Relaxed structures: ScAlN2

One point defect at a time was put into ScAlN2: N vacancy; Sc vacancy; O interstitial. The perfect cell has 28 atoms. Its lattice was held, and the atoms relaxed.

A neutral N vacancy in ScAlN2 (R-3m), 28-atom cell, relaxed in PBE (VASP):
{"group": "R3", "cell": {"a": 8.089, "c": 14.824}, "sites": [["Al", "3a", 0, 0, 0.8559], ["Al", "9b", 0.0491, 0.2484, 0.5211], ["Al", "9b", 0.1421, 0.712, 0.8576], ["N", "3a", 0, 0, 0.1146], ["N", "9b", 0.048, 0.2372, 0.7804], ["N", "9b", 0.049, 0.2396, 0.2666], ["N", "9b", 0.142, 0.7149, 0.6001], ["N", "9b", 0.1446, 0.7131, 0.1164], ["Sc", "3a", 0, 0, 0.3576], ["Sc", "9b", 0.0452, 0.2367, 0.0235], ["Sc", "9b", 0.1377, 0.715, 0.3582]]}

A neutral Sc vacancy in ScAlN2 (R-3m), 28-atom cell, spin-polarized, relaxed in PBE (VASP):
{"group": "R-3", "cell": {"a": 8.089, "c": 14.824}, "sites": [["Al", "3b", 0, 0, 0.5], ["Al", "18f", 0.0503, 0.2309, 0.163], ["N", "6c", 0, 0, 0.2443], ["N", "18f", 0.0438, 0.2356, 0.4225], ["N", "18f", 0.0513, 0.2459, 0.905], ["Sc", "18f", 0.0528, 0.2469, 0.6669]]}

A neutral O interstitial in ScAlN2 (R-3m), 28-atom cell, relaxed in PBE (VASP):
29
Lattice="-3.0574 3.5304 4.9413 -4.5862 -0.8826 -4.9413 -1.5287 -4.413 4.9413" pbc="T T T"
O -6.167 0.843 -1.261
N -4.508 -1.006 -1.137
Al -4.507 -2.679 -0.038
Al -3.046 -0.054 -0.039
Al -6.038 -0.257 0.106
N -3.016 -1.772 1.122
N -4.59 0.825 1.094
N -7.611 0.908 1.07
N -1.524 0.871 1.065
N -4.562 -4.353 1.177
N -6.116 -1.818 1.156
Sc -3.111 1.742 2.344
Sc -6.071 -3.519 2.426
Sc -7.662 -0.786 2.359
Sc -6.112 1.778 2.417
Sc -3.04 -3.519 2.464
Sc -4.564 -0.898 2.496
Sc -1.533 -0.866 2.465
N -4.604 -2.688 3.794
N -1.527 -2.613 3.784
N -3.102 -0.134 3.799
N -6.068 0.022 3.789
N -4.528 2.633 3.752
N -7.595 -2.18 3.89
Al -1.558 -4.333 4.93
Al -3.06 -1.812 4.893
Al -6.044 -1.673 4.93
Al -4.551 0.907 4.877
N -4.575 -0.896 6.066
